Y5Ga2Ge2 (Cm)

Y5Ga2Ge2 was derived from La5Si4 (C2/m) by replacing Si by Ga, then replacing La by Y, then replacing 50% of the Ga by Ge in an ordered pattern.

We optimised the atoms and lattice with plane-wave r2SCAN in our DFT code, keeping the symmetry. For comparison we relaxed it with the hybrid HSE06 (our DFT code), PBEsol (our DFT code) and the machine-learned potential MACE-MPA-0.

Computing times, on virtual CPUs of a shared AMD EPYC server
Method | k-points | One run
r2SCAN (our DFT code) | 8×8×4 | 2.2 min on 1 CPU
r2SCAN (VASP) | 8×8×4 | not given
PBEsol (our DFT code) | 8×8×4 | 85 s on 1 CPU
r2SCAN+D3(BJ)-ATM (our DFT code) | 8×8×4 | 74 s on 1 CPU
HSE06 (our DFT code) | 8×8×4 | 86 s on 8 CPUs
MACE-MPA-0 | n/a | under 1 s on 1 CPU
One run is the wall time to compute the 9-atom cell from scratch, at fixed geometry with those k-points, plus any analysis of its bands, orbitals and charges, which differs between methods.

HSE06 tends to make a metal's bands too wide and its moments too large, so a GGA is often nearer to measurement. The density of states is a broadened average over interpolated bands, and can be 20% or more from the value at the Fermi level itself.

Method | Formation energy (eV/atom) | Volume per atom (Å³) | Bulk modulus (GPa) | Density of states within 0.4 eV of E_F (states/eV per atom)
r2SCAN | −0.827 | 24.25 | n/a | 0.64
HSE06 | −0.826 | 24.33 | n/a | 0.54
PBEsol | −0.778 | 23.41 | n/a | 0.70
MACE-MPA-0 | −0.738 | 24.36 | 64 | n/a

It has no band gap in r2SCAN, and the states at the Fermi level are mainly Y d. It has none in HSE06 either.

At 0 K, MACE-MPA-0 finds no imaginary vibration in a supercell of 36 atoms. Its r2SCAN energy of mixing from Y5Ga4 and Y5Ge4 in the C2/m structure is −23 meV/atom.

The crystal is monoclinic (Cm). Its primitive cell in POSCAR format:
Y5Ga2Ge2
1.0
5.4533 -2.1783 0.0261
5.4533 2.1783 0.0261
-3.7156 0 9.1689
Ga Ge Y
2 2 5
Direct
0.3795 0.3795 0.3925
0.5485 0.5485 0.8311
0.6192 0.6192 0.6075
0.4531 0.4531 0.1686
0.9999 0.9999 0.0004
0.1008 0.1008 0.3905
0.8987 0.8987 0.6103
0.2433 0.2433 0.8242
0.7569 0.7569 0.175